Relaxed structures: LaB6

In LaB6, every La atom was replaced by Ba, Nd or Gd. Each began in the structure of LaB6, and the atoms and the lattice relaxed within its symmetry.

BaB6 (Pm-3m), relaxed in PBE (VASP):
{"group": "Pm-3m", "cell": {"a": 4.278}, "sites": [["B", "6f", 0.2053, 0.5, 0.5], ["Ba", "1a", 0, 0, 0]]}

GdB6 (Pm-3m), held on the lattice of LaB6, spin-polarized, relaxed in PBE (VASP):
{"group": "Pm-3m", "cell": {"a": 4.154}, "sites": [["B", "6f", 0.1996, 0.5, 0.5], ["Gd", "1a", 0, 0, 0]]}
